Relaxed structures: Ti2CGe

The amount of Si in Ti2CGe was varied, by putting it in place of one C atom in cells of 32 and 16 atoms. In each cell the atoms and the lattice relaxed.

Ti2CGe (P63/mmc), relaxed in rev-vdW-DF2 (CP2K):
{"group": "P6_3/mmc", "cell": {"a": 3.09, "c": 12.994}, "sites": [["C", "2a", 0, 0, 0], ["Ge", "2d", "1/3", "2/3", 0.75], ["Ti", "4f", "1/3", "2/3", 0.0887]]}

Si substituting for C in Ti2CGe (P63/mmc), 12.5% Si, relaxed in r2SCAN (VASP):
{"group": "P-3m1", "cell": {"a": 6.267, "c": 12.957}, "sites": [["C", "1a", 0, 0, 0], ["C", "3e", 0, 0.5, 0], ["C", "3f", 0, 0.5, 0.5], ["Ge", "2d", "1/3", "2/3", 0.2428], ["Ge", "6i", 0.1703, 0.3405, 0.7518], ["Si", "1b", 0, 0, 0.5], ["Ti", "2d", "1/3", "2/3", 0.5883], ["Ti", "2d", "1/3", "2/3", 0.913], ["Ti", "6i", 0.166, 0.3319, 0.0888], ["Ti", "6i", 0.179, 0.3579, 0.4027]]}

Si substituting for C in Ti2CGe (P63/mmc), 12.5% Si, relaxed in PBEsol (GPAW):
{"group": "P-3m1", "cell": {"a": 6.198, "c": 12.94}, "sites": [["C", "1a", 0, 0, 0], ["C", "3e", 0, 0.5, 0], ["C", "3f", 0, 0.5, 0.5], ["Ge", "2d", "1/3", "2/3", 0.2425], ["Ge", "6i", 0.1695, 0.339, 0.7519], ["Si", "1b", 0, 0, 0.5], ["Ti", "2d", "1/3", "2/3", 0.5884], ["Ti", "2d", "1/3", "2/3", 0.913], ["Ti", "6i", 0.166, 0.3321, 0.0885], ["Ti", "6i", 0.1793, 0.3586, 0.4025]]}

Si substituting for C in Ti2CGe (P63/mmc), 25% Si, relaxed in r2SCAN (VASP):
16
Lattice="0 1.5378 -2.6635 0 1.5378 2.6635 27.3595 0 0" pbc="T T T"
Ge 2.87 1.538 -0.888
Ti 8.803 1.538 -0.888
Ti 12.891 1.538 -0.888
Ge 17.289 1.538 -0.888
Ti 21.68 1.538 -0.888
Ti 25.834 1.538 -0.888
Si 6.84 0 0
C 14.052 0 0
C 20.52 0 0
C 26.987 0 0
Ti 0.789 1.538 0.888
Ti 4.877 1.538 0.888
Ge 10.81 1.538 0.888
Ti 15.206 1.538 0.888
Ti 19.36 1.538 0.888
Ge 23.75 1.538 0.888

Si substituting for C in Ti2CGe (P63/mmc), 25% Si, relaxed in PBEsol (GPAW):
16
Lattice="0 1.5188 -2.6306 0 1.5188 2.6306 27.4021 0 0" pbc="T T T"
Ge 2.857 1.519 -0.877
Ti 8.83 1.519 -0.877
Ti 12.926 1.519 -0.877
Ge 17.319 1.519 -0.877
Ti 21.711 1.519 -0.877
Ti 25.866 1.519 -0.877
Si 6.851 0 0
C 14.084 0 0
C 20.552 0 0
C 27.019 0 0
Ti 0.775 1.519 0.877
Ti 4.871 1.519 0.877
Ge 10.844 1.519 0.877
Ti 15.237 1.519 0.877
Ti 19.392 1.519 0.877
Ge 23.784 1.519 0.877

Si substituting for C in Ti2CGe (P63/mmc), 25% Si, relaxed in rev-vdW-DF2 (CP2K):
16
Lattice="0 1.54 -2.6673 0 1.54 2.6673 27.5191 0 0" pbc="T T T"
Ge 2.89 1.54 -0.889
Ti 8.836 1.54 -0.889
Ti 12.974 1.54 -0.889
Ge 17.386 1.54 -0.889
Ti 21.796 1.54 -0.889
Ti 25.996 1.54 -0.889
Si 6.88 0 0
C 14.13 0 0
C 20.639 0 0
C 27.148 0 0
Ti 0.785 1.54 0.889
Ti 4.924 1.54 0.889
Ge 10.87 1.54 0.889
Ti 15.282 1.54 0.889
Ti 19.483 1.54 0.889
Ge 23.892 1.54 0.889
